Crystal record: TaW5 (C2/m)

The starting structure is a calculated one from the Alexandria database (agm003201063).

Structure relaxed by r2SCAN in a DFT program. Relaxed separately: the hybrid HSE06, PBEsol and the machine-learned potential PET-OMAD-S.

Computing times, on virtual CPUs of a shared AMD EPYC server
Method | k-points | One run
r2SCAN | 12×12×6 | 97 s on 1 CPU
PBEsol | 12×12×6 | 56 s on 1 CPU
r2SCAN+D3(BJ)+SOC | 12×12×6 | 2 min on 2 CPUs
HSE06 | 10×10×5 | 48 s on 6 CPUs
HSE12s | 10×10×5 | 66 s on 6 CPUs
PET-OMAD-S | n/a | under 1 s on 1 CPU
One run is the wall time to compute the 6-atom cell from scratch, at fixed geometry with those k-points, plus any analysis of its bands, orbitals and charges, which differs between methods.

HSE06 tends to make a metal's bands too wide and its moments too large, so a GGA is often nearer to measurement. The density of states is a broadened average over interpolated bands, and can be 20% or more from the value at the Fermi level itself.

Monoclinic, C2/m (No. 12), with a = 10.087 Å, b = 3.186 Å, c = 6.374 Å, β = 108.5°
Ta 2a (0, 0, 0)
W 2c (0, 0, 1/2), 4i (0.3320, 0, 0.169), 4i (0.3314, 0, 0.663)

At 0 K, PBEsol finds no imaginary vibration at the zone centre.

Property | r2SCAN | HSE06 | PBEsol | PET-OMAD-S
Formation energy (eV/atom) | −0.071 | −0.077 | −0.071 | −0.047
Volume per atom (Å³) | 16.19 | 16.12 | 15.95 | 15.98
Bulk modulus (GPa) | 300 | 308 | 304 | 273
Density of states at E_F (states/eV per atom) | 0.35 | 0.27 | 0.38 | n/a
Shear modulus (GPa) | 144 | 148 | 144 | 108
Debye temperature from elasticity (K) | 363 | 368 | 363 | 315
Highest phonon at Γ (cm⁻¹) | n/a | 230 | 218 | 208

It has no band gap in r2SCAN, and the states at the Fermi level are mainly W d. It has none in HSE06 or HSE12s either.